Monoclinic Hf2Zr3Ti2N7 from first principles

The starting structure is that of ZrN (Fm-3m), with 2/7 of the Zr replaced by Hf and 2/7 of the Zr replaced by Ti in one ordered arrangement.

We optimised the atoms and lattice with plane-wave PBEsol in VASP, keeping the symmetry. For comparison we relaxed it with the machine-learned potential SevenNet-0.

Computing times, on virtual CPUs of a shared server
Method | k-points | One run
PBEsol (VASP) | 10×10×3 | 2.9 min on 16 CPUs
SevenNet-0 | n/a | under 1 s on 1 CPU
One run is the wall time to compute the 14-atom cell from scratch, at fixed geometry with those k-points, plus any analysis of its bands, orbitals and charges, which differs between methods.

The density of states is a broadened average over interpolated bands, and can be 20% or more from the value at the Fermi level itself. The k-mesh alone can make changes of about 3% in the density of states, so its trend here is hardly resolved.

Property | Method and value
Formation energy (eV/atom) | PBEsol gives −1.940, SevenNet-0 gives −1.745
Volume per atom (Å³) | PBEsol gives 11.03, SevenNet-0 gives 11.39
Bulk modulus (GPa) | SevenNet-0 gives 276
Density of states within 0.4 eV of E_F (states/eV per atom) | PBEsol gives 0.37

It has no band gap in PBEsol, and the states at the Fermi level are mainly Ti d and Zr d.

At 0 K, SevenNet-0 finds no imaginary vibration in a supercell of 56 atoms.

The crystal is monoclinic, C2/m (No. 12), with a = 10.448 Å, b = 3.147 Å, c = 9.436 Å, β = 95.5°. Its sites are N 4i (0.2831, 0, 0.134), 4i (0.1434, 0, 0.576), 4i (0.5661, 0, 0.275), 2a (0, 0, 0); Ti 4i (0.6473, 0, 0.070); Zr 4i (0.2118, 0, 0.352), 2d (0, 1/2, 1/2); Hf 4i (0.0735, 0, 0.796).